Magnetic moments of MnCo3P4O16 (Pm)

The starting structure is Materials Project mp-775179.

Method
VASP relaxed the atoms and the lattice in PBE+U, with PBE PAW potentials (O, P, Mn_pv, Co), a 520 eV cutoff, Gaussian smearing of 0.05 eV, U = 3.9 eV on Mn d, U = 3.32 eV on Co d and 5×4×3 k-points along the computed cell's own vectors. r2SCAN was run once at that geometry, with no U, from the same starting spins. The spins are collinear and spin–orbit coupling is left out, so no moment has an orbital part. An atom's moment is the part within a sphere round it, so the atoms' moments needn't add up to the cell's. In a test, such moments on V to Ni lay typically 0.2 to 0.4 μB from measured ordered moments. In a test, a search of spin orders like the one below ended with antiparallel spins for three in four known antiferromagnets, and with parallel ones for seven in eight ferromagnets.

Computing times, on virtual CPUs of a shared server
Method | k-points | Work | Runs | Total CPU time
PBE+U (VASP) | 5×4×3 | 1 cell of 24 atoms, relaxed | 14 | 22 h
r2SCAN (VASP) | 5×4×3 | 1 cell of 24 atoms, fixed geometry | 1 | 10 h
A total includes any relaxation, mostly from another method's geometry, and further runs for band edges, spin states, other properties or references, whose cells and meshes can differ.

The PBE+U formation energy is against the pure elements, each relaxed by the same method but with no U on Mn or Co. It includes the fitted corrections of Wang et al. (2021) that the Materials Project uses: −0.687 eV for each O, −1.668 eV for each Mn and −1.638 eV for each Co. In a test on known compounds, such values lay typically 0.05 eV per atom from measured enthalpies, and over 0.18 in one case of ten. It doesn't show whether the crystal is stable against other compounds.

Structure
The crystal is monoclinic (Pm). Its 24-atom cell in POSCAR format:
MnCo3P4O16
1.0
4.8614 0 -0.0098
0 5.9592 0
-0.0276 0 9.7061
O P Mn Co
16 4 1 3
Direct
0.8462 0 0.4394
0.7432 0.2033 0.6654
0.7432 0.7967 0.6654
0.7904 0.5 0.3745
0.7057 0.5 0.8749
0.7539 0.2045 0.1637
0.7539 0.7955 0.1637
0.6445 0 0.9376
0.3539 0.5 0.0606
0.2422 0.7033 0.8346
0.2422 0.2967 0.8346
0.2912 0 0.12
0.2067 0 0.6243
0.2529 0.7027 0.3364
0.2529 0.2973 0.3364
0.1434 0.5 0.5624
0.8945 0 0.5966
0.6053 0 0.0961
0.3939 0.5 0.9028
0.1008 0.5 0.4054
0.0741 0 0.2803
0.9538 0.5 0.7308
0.5533 0.5 0.2238
0.4579 0 0.7702

Spin moments in μB, in the same order of atoms:
PBE+U: −0.05 −0.03 −0.03 −0.16 0.17 −0.08 −0.08 −0.19 −0.15 0.02 0.02 −0.03 −0.17 −0.06 −0.06 0.11 0.00 0.00 0.00 0.01 3.86 3.10 −3.11 −3.10
r2SCAN: 0.01 0.04 0.04 −0.16 0.21 −0.06 −0.06 −0.07 −0.15 0.08 0.08 −0.01 0.06 −0.04 −0.04 0.16 0.00 0.01 0.00 0.01 3.72 3.07 −3.06 0.04

Results
Property | Method and value
Net spin moment of the 24-atom cell | PBE+U gives 0.00 μB, r2SCAN gives 4.00 μB
Formation energy | PBE+U gives −2.170 eV/atom
Volume | PBE+U gives 11.72 Å³ per atom

In PBE+U the state given has antiparallel spins that cancel, and a gap at the computed k-points. Its spins started with sizes of 5 μB on Mn and 0.6 μB on Co. The crystal was first relaxed from a start with parallel spins, and two other patterns of signs were then tried at that geometry. The lower lay 40 meV per atom of Co or Mn below the first state, so it was relaxed in its turn and is the one given. The first had parallel spins, with a net moment of 16.00 μB for this cell. An order that wasn't tried may lie lower. The relaxation kept the symmetry of the atoms and their starting spins. Any distortions of under 0.02 Å were then averaged out. r2SCAN reached another spin state than PBE+U did.